Relaxed structures: Ru5GeSi4

Shear strain was applied to Ru5GeSi4 between [1-100] and [11-20]. The strain is the decrease of the right angle between them, in hundredths of a radian. Indices refer to the conventional cell of the ordered crystal (R-3m). On the cubic axes of the simpler crystal in which Si and Ge aren't told apart, [11-20] is of the type <110> and [1-100] is of the type <211>. Only the atoms relaxed in the strained cells.

Ru5GeSi4 (R-3m), +1.2% shear strain between [1-100] and [11-20], relaxed in r2SCAN (VASP):
{"group": "P-1", "cell": {"a": 4.129, "b": 4.15, "c": 8.814, "alpha": 76.48, "beta": 76.5, "gamma": 60.52}, "sites": [["Ge", "1a", 0, 0, 0], ["Ru", "1h", 0.5, 0.5, 0.5], ["Ru", "2i", 0.1017, 0.1014, 0.695], ["Ru", "2i", 0.2984, 0.2989, 0.1048], ["Si", "2i", 0.1996, 0.1998, 0.4011], ["Si", "2i", 0.4014, 0.4015, 0.7957]]}

Ru5GeSi4 (R-3m), +1.2% shear strain between [1-100] and [11-20], relaxed in PBEsol (Quantum ESPRESSO):
{"group": "P-1", "cell": {"a": 4.118, "b": 4.139, "c": 8.788, "alpha": 76.47, "beta": 76.5, "gamma": 60.52}, "sites": [["Ge", "1a", 0, 0, 0], ["Ru", "1h", 0.5, 0.5, 0.5], ["Ru", "2i", 0.1016, 0.1013, 0.6953], ["Ru", "2i", 0.2985, 0.299, 0.1045], ["Si", "2i", 0.1996, 0.1998, 0.4011], ["Si", "2i", 0.4013, 0.4013, 0.7962]]}

Ru5GeSi4 (R-3m), +2.4% shear strain between [1-100] and [11-20], relaxed in r2SCAN (VASP):
{"group": "P-1", "cell": {"a": 4.107, "b": 4.15, "c": 8.811, "alpha": 76.57, "beta": 76.62, "gamma": 61.03}, "sites": [["Ge", "1a", 0, 0, 0], ["Ru", "1h", 0.5, 0.5, 0.5], ["Ru", "2i", 0.1017, 0.1011, 0.6951], ["Ru", "2i", 0.2984, 0.2995, 0.1048], ["Si", "2i", 0.1996, 0.1999, 0.4011], ["Si", "2i", 0.4014, 0.4017, 0.7956]]}

Ru5GeSi4 (R-3m), +2.4% shear strain between [1-100] and [11-20], relaxed in PBEsol (Quantum ESPRESSO):
{"group": "P-1", "cell": {"a": 4.096, "b": 4.14, "c": 8.785, "alpha": 76.56, "beta": 76.61, "gamma": 61.03}, "sites": [["Ge", "1a", 0, 0, 0], ["Ru", "1h", 0.5, 0.5, 0.5], ["Ru", "2i", 0.1016, 0.101, 0.6954], ["Ru", "2i", 0.2984, 0.2996, 0.1045], ["Si", "2i", 0.1996, 0.1999, 0.4011], ["Si", "2i", 0.4012, 0.4013, 0.7962]]}

Ru5GeSi4 (R-3m), +3.6% shear strain between [1-100] and [11-20], relaxed in r2SCAN (VASP):
{"group": "P-1", "cell": {"a": 4.086, "b": 4.151, "c": 8.807, "alpha": 76.66, "beta": 76.74, "gamma": 61.56}, "sites": [["Ge", "1a", 0, 0, 0], ["Ru", "1h", 0.5, 0.5, 0.5], ["Ru", "2i", 0.1017, 0.1008, 0.6951], ["Ru", "2i", 0.2983, 0.3, 0.1048], ["Si", "2i", 0.1996, 0.2001, 0.4011], ["Si", "2i", 0.4013, 0.4018, 0.7956]]}

Ru5GeSi4 (R-3m), +3.6% shear strain between [1-100] and [11-20], relaxed in PBEsol (Quantum ESPRESSO):
{"group": "P-1", "cell": {"a": 4.075, "b": 4.14, "c": 8.781, "alpha": 76.65, "beta": 76.73, "gamma": 61.56}, "sites": [["Ge", "1a", 0, 0, 0], ["Ru", "1h", 0.5, 0.5, 0.5], ["Ru", "2i", 0.1016, 0.1007, 0.6954], ["Ru", "2i", 0.2984, 0.3002, 0.1045], ["Si", "2i", 0.1996, 0.2001, 0.4011], ["Si", "2i", 0.4011, 0.4014, 0.7961]]}
